Relaxed structures: RbScGeBr6

Films of RbScGeBr6 with (11-20) faces were cut to different thicknesses. Each has the bulk's composition, and bare surfaces. Indices refer to the conventional cell of the ordered crystal (P312). The in-plane lattice was held at the bulk's, and all atoms relaxed.

RbScGeBr6 (P312), relaxed in PBEsol:
{"group": "P312", "cell": {"a": 7.005, "c": 7.555}, "sites": [["Br", "6l", 0.0145, 0.3751, 0.7031], ["Ge", "1f", "2/3", "1/3", 0.5], ["Rb", "1a", 0, 0, 0], ["Sc", "1d", "1/3", "2/3", 0.5]]}

The (11-20) surface of RbScGeBr6 (P312), 3.5 Å film, relaxed in PBEsol:
9
Lattice="7.555 0 0 0 12.1333 0 0 0 15.7298" pbc="T T F"
Br 2.959 0.32 6.155
Br 5.591 3.36 6.973
Br 5.452 8.532 6.992
Sc 3.778 1.931 7.865
Rb 0 5.998 7.865
Ge 3.778 10.114 7.865
Br 2.103 8.532 8.738
Br 1.964 3.36 8.757
Br 4.596 0.32 9.574

The (11-20) surface of RbScGeBr6 (P312), 7.0 Å film, relaxed in PBEsol:
18
Lattice="7.555 0 0 0 12.1333 0 0 0 19.2325" pbc="T T F"
Br 5.767 3.413 6.492
Br 5.757 8.299 7.432
Br 5.98 12.009 7.493
Br 2.443 0.733 7.763
Ge 4.159 10.099 7.827
Sc 4.567 2.026 8.15
Br 1.879 8.301 8.812
Br 3.114 4.229 8.858
Rb 7.065 5.49 8.941
Rb 0.491 11.557 10.291
Br 5.676 2.234 10.42
Br 4.441 10.296 10.375
Sc 2.988 8.093 11.083
Ge 3.396 4.033 11.405
Br 5.112 6.8 11.469
Br 1.575 5.942 11.739
Br 1.798 2.232 11.801
Br 1.788 9.479 12.74

The (11-20) surface of RbScGeBr6 (P312), 10.5 Å film, relaxed in PBEsol:
27
Lattice="7.555 0 0 0 12.1333 0 0 0 22.7352" pbc="T T F"
Br 4.694 3.368 6.091
Br 5.849 8.414 6.878
Br 5.77 0.092 7.374
Rb 7.024 5.346 7.718
Ge 4.276 10.01 7.914
Sc 4.118 1.982 8.08
Br 2.299 0.287 8.535
Br 2.471 3.92 8.961
Br 2.477 8.172 9.132
Br 5.709 2.636 9.995
Br 5.355 9.971 10.284
Br 5.432 6.237 10.58
Rb 0 0.168 11.368
Ge 3.778 4.295 11.368
Sc 3.778 8.135 11.368
Br 2.123 6.237 12.155
Br 2.2 9.971 12.451
Br 1.846 2.636 12.74
Br 5.078 8.172 13.603
Br 5.084 3.92 13.774
Br 5.256 0.287 14.2
Sc 3.437 1.982 14.655
Ge 3.279 10.01 14.822
Rb 0.531 5.346 15.017
Br 1.785 0.092 15.361
Br 1.706 8.414 15.857
Br 2.861 3.368 16.644

The (11-20) surface of RbScGeBr6 (P312), 14.0 Å film, relaxed in PBEsol:
36
Lattice="7.555 0 0 0 12.1333 0 0 0 26.238" pbc="T T F"
Br 6.598 8.693 6.548
Br 5.734 3.797 6.899
Br 6.491 0.205 7.532
Br 2.906 0.418 7.474
Ge 5.035 10.067 7.822
Sc 4.688 2.013 8.264
Rb 0.386 6.09 8.262
Br 3.283 7.897 8.779
Br 2.74 3.594 9.221
Br 6.079 9.665 10.166
Rb 0.992 0.271 10.258
Br 5.53 1.864 10.676
Br 5.83 5.92 10.875
Sc 4.215 7.961 11.186
Ge 3.904 4.041 11.683
Br 2.627 9.918 11.942
Br 2.439 6.244 12.083
Br 2.073 2.34 12.752
Br 5.482 8.407 13.486
Br 5.116 0.177 14.155
Br 4.928 3.852 14.296
Ge 3.651 10.107 14.555
Sc 3.34 1.895 15.052
Br 1.725 11.987 15.363
Br 2.025 7.93 15.562
Rb 6.563 6.338 15.98
Br 1.476 3.598 16.072
Br 4.815 9.661 17.017
Br 4.272 1.83 17.459
Rb 7.169 0.023 17.976
Sc 2.867 8.079 17.974
Ge 2.52 4.001 18.416
Br 1.064 6.272 18.706
Br 4.649 6.485 18.764
Br 1.821 9.864 19.339
Br 0.957 2.627 19.69
